Monoclinic FeNi2ZnAl2 from first principles

The starting structure is that of NiAl (Pm-3m), with 1/3 of the Ni replaced by Fe and 1/3 of the Al replaced by Zn in one ordered arrangement.

Method
VASP relaxed the cell in PBE, with PBE PAW potentials (Al, Fe, Ni, Zn), a 450 eV cutoff, Gaussian smearing of 0.1 eV. A copy was also relaxed with the machine-learned potential PET-OMat-S.

Computing times, on virtual CPUs of a shared server
Method | k-points | One run
PBE (VASP) | 6×11×4 | 3.1 min on 12 CPUs
PET-OMat-S | n/a | under 1 s on 1 CPU
One run is the wall time to compute the 12-atom cell from scratch, at fixed geometry with those k-points, plus any analysis of its bands, orbitals and charges, which differs between methods.

The density of states is a broadened average over interpolated bands, and can be 20% or more from the value at the Fermi level itself. The spins were started parallel, and another order may lie lower. The k-mesh alone can make changes of about 3% in the density of states, so its trend here is hardly resolved.

Structure
The crystal is monoclinic, Pm (No. 6), with a = 6.357 Å, b = 2.940 Å, c = 8.095 Å, β = 107.7°. Its sites are Al 1b (0.006, 1/2, 0.252), 1b (0.339, 1/2, 0.580), 1b (0.992, 1/2, 0.748), 1b (0.337, 1/2, 0.089); Fe 1a (0.328, 0, 0.331), 1a (0.668, 0, 0.668); Ni 1a (0.004, 0, 0.000), 1a (0.004, 0, 0.503), 1a (0.322, 0, 0.832), 1a (0.673, 0, 0.167); Zn 1b (0.662, 1/2, 0.916), 1b (0.665, 1/2, 0.415).

Stability
At 0 K, PET-OMat-S finds no imaginary vibration in a supercell of 24 atoms.

Properties
Property | PBE | PET-OMat-S
Formation energy (eV/atom) | −0.406 | −0.403
Spin moment per atom (μB) | 0.06 | n/a
Volume per atom (Å³) | 12.01 | 11.94
Bulk modulus (GPa) | n/a | 155
Density of states within 0.4 eV of E_F (states/eV per atom) | 0.61 | n/a

It has no band gap in PBE, and the states at the Fermi level are mainly Fe d and Ni d.